Relaxed structures: ZnTe

One point defect at a time was put into ZnTe: Zn vacancy; Te-on-Zn antisite; Te vacancy. The perfect cell has 32 atoms. Its lattice was held, and the atoms relaxed.

A neutral Zn vacancy in ZnTe (F-43m), 32-atom cell, spin-polarized, relaxed in r2SCAN (VASP):
{"group": "I-43m", "cell": {"a": 12.225}, "sites": [["Te", "8c", 0.1179, 0.1179, 0.8821], ["Te", "24g", 0.1252, 0.1252, 0.3737], ["Zn", "6b", 0, 0, 0.5], ["Zn", "24g", 0.0044, 0.2467, 0.7533]]}

A neutral Zn vacancy in ZnTe (F-43m), 32-atom cell, spin-polarized, relaxed in PBEsol (VASP):
{"group": "I-43m", "cell": {"a": 12.138}, "sites": [["Te", "8c", 0.1151, 0.1151, 0.8849], ["Te", "24g", 0.1255, 0.1255, 0.3735], ["Zn", "6b", 0, 0, 0.5], ["Zn", "24g", 0.0047, 0.2459, 0.7541]]}

A neutral Te-on-Zn antisite in ZnTe (F-43m), 32-atom cell, relaxed in r2SCAN (VASP):
32
Lattice="6.1125 6.1125 6.1125 6.1125 -6.1125 -6.1125 6.1125 6.1125 -6.1125" pbc="T T T"
Te 10.725 1.564 -10.655
Te 14.724 2.518 -9.701
Zn 12.156 -0.052 -9.138
Te 10.711 4.549 -7.67
Te 7.66 -4.549 -7.588
Te 10.645 -1.562 -7.606
Te 7.643 1.603 -7.593
Te 16.811 4.607 -7.612
Te 13.528 1.321 -7.346
Zn 9.177 6.057 -6.162
Zn 9.25 0.115 -6.134
Zn 6.103 3.199 -6.094
Zn 15.402 6.124 -6.095
Zn 12.18 3.156 -5.989
Te 7.416 -1.239 -4.785
Te 10.966 7.433 -4.786
Te 4.607 1.601 -4.557
Te 13.807 4.627 -4.555
Te 10.719 1.55 -4.505
Te 7.66 4.631 -4.543
Zn 9.136 3.066 -3.064
Zn 15.274 9.154 -3.065
Zn 6.067 0.117 -2.951
Zn 15.248 3.042 -3.04
Zn 12.216 0.012 -2.908
Zn 12.321 6.088 -2.95
Te 10.645 4.613 -1.556
Te 7.695 1.551 -1.48
Zn 12.156 3.081 -0.046
Zn 6.208 3.157 -0.019
Zn 9.25 6.085 0.121
Te 7.643 4.626 1.609

A neutral Te-on-Zn antisite in ZnTe (F-43m), 32-atom cell, relaxed in PBEsol (VASP):
32
Lattice="6.069 6.069 6.069 6.069 -6.069 -6.069 6.069 6.069 -6.069" pbc="T T T"
Te 10.653 1.55 -10.582
Te 14.599 2.481 -9.651
Zn 12.073 -0.047 -9.07
Te 10.567 -1.554 -7.557
Te 10.625 4.517 -7.615
Te 16.65 4.531 -7.601
Te 7.6 -4.519 -7.53
Te 7.592 1.594 -7.525
Te 13.428 1.309 -7.28
Zn 9.199 0.115 -6.085
Zn 9.11 6.023 -6.109
Zn 15.305 6.072 -6.06
Zn 12.097 3.148 -5.948
Te 7.359 -1.217 -4.754
Te 10.902 7.378 -4.754
Te 10.657 1.541 -4.469
Te 4.588 1.594 -4.522
Te 7.6 4.602 -4.513
Te 13.714 4.606 -4.522
Zn 9.066 3.04 -3.049
Zn 15.135 3.014 -3.023
Zn 15.16 9.084 -3.048
Zn 12.122 0.003 -2.876
Zn 6.028 0.115 -2.915
Zn 12.236 6.047 -2.916
Te 7.645 1.541 -1.457
Te 10.567 4.575 -1.548
Zn 6.167 3.147 -0.016
Zn 12.073 3.062 -0.041
Zn 12.122 9.256 0.009
Zn 9.199 6.047 0.121
Te 7.592 4.607 1.6

A neutral Te vacancy in ZnTe (F-43m), 32-atom cell, relaxed in r2SCAN (VASP):
{"group": "Fmm2", "cell": {"a": 17.289, "b": 17.289, "c": 12.225}, "sites": [["Te", "4a", 0, 0, 0.2488], ["Te", "8b", 0.25, 0.25, 0.2517], ["Te", "8c", 0, 0.2352, 0.7397], ["Te", "8d", 0.2486, 0, 0.742], ["Te", "16e", 0.1216, 0.1236, 0.4976], ["Te", "16e", 0.1243, 0.1284, 0.0013], ["Zn", "8c", 0, 0.0724, 0.626], ["Zn", "8c", 0, 0.1303, 0.132], ["Zn", "8d", 0.1274, 0, 0.3715], ["Zn", "8d", 0.1504, 0, 0.9005], ["Zn", "16e", 0.1197, 0.2475, 0.3692], ["Zn", "16e", 0.2461, 0.1289, 0.6208]]}
